Relaxed structures: KAgBr3

In KAgBr3, every Ag atom was replaced by Li, Na, Ga or Hg. Each began in the structure of KAgBr3, and the atoms and the lattice relaxed within its symmetry.

KAgBr3 (R3c), unstable to distortion according to a learned potential, relaxed in PBE (VASP):
{"group": "R3c", "cell": {"a": 7.679, "c": 18.263}, "sites": [["Ag", "6a", 0, 0, 0.0056], ["Br", "18b", 0.1122, 0.3334, 0.0889], ["K", "6a", 0, 0, 0.2562]]}

KLiBr3 (R3c), held on the lattice of KAgBr3, relaxed in PBE (VASP):
{"group": "R3c", "cell": {"a": 7.679, "c": 18.263}, "sites": [["Br", "18b", 0, 0.481, 0.7558], ["K", "6a", 0, 0, 0.2555], ["Li", "6a", 0, 0, 0.0058]]}
